Relaxed structures: FeNiCl4

Sheets with different numbers of (100) layers were taken from layered FeNiCl4, stacked as in the bulk. Indices refer to the conventional cell of the ordered crystal (C2/m). On the hexagonal axes of the simpler crystal in which Fe and Ni aren't told apart, (100) is of the type {0001}. Each sheet stands free in vacuum, and its atoms and in-plane lattice relaxed.

A sheet of FeNiCl4 (C2/m), 1 layer, spin-polarized, relaxed in rev-vdW-DF2 (VASP):
6
Lattice="3.4659 0 0 0 6.0406 0 0 0 15.7351" pbc="T T F"
Cl 0 2.025 6.534
Cl 1.733 4.993 6.492
Fe 0 0 7.868
Ni 1.733 3.02 7.868
Cl 1.733 1.048 9.243
Cl 0 4.016 9.201

A sheet of FeNiCl4 (C2/m), 2 layers, spin-polarized, relaxed in rev-vdW-DF2 (VASP):
12
Lattice="3.4668 0 0 0 6.0435 0 0 0 21.4591" pbc="T T F"
Cl 0 2.021 6.508
Cl 1.733 4.991 6.464
Ni 1.733 3.018 7.841
Fe 0 6.038 7.84
Cl 1.733 1.045 9.212
Cl 0 4.013 9.173
Cl 0 6.024 12.247
Cl 1.733 3.056 12.287
Fe 1.733 1.031 13.619
Ni 0 4.051 13.618
Cl 0 2.078 14.995
Cl 1.733 5.048 14.952
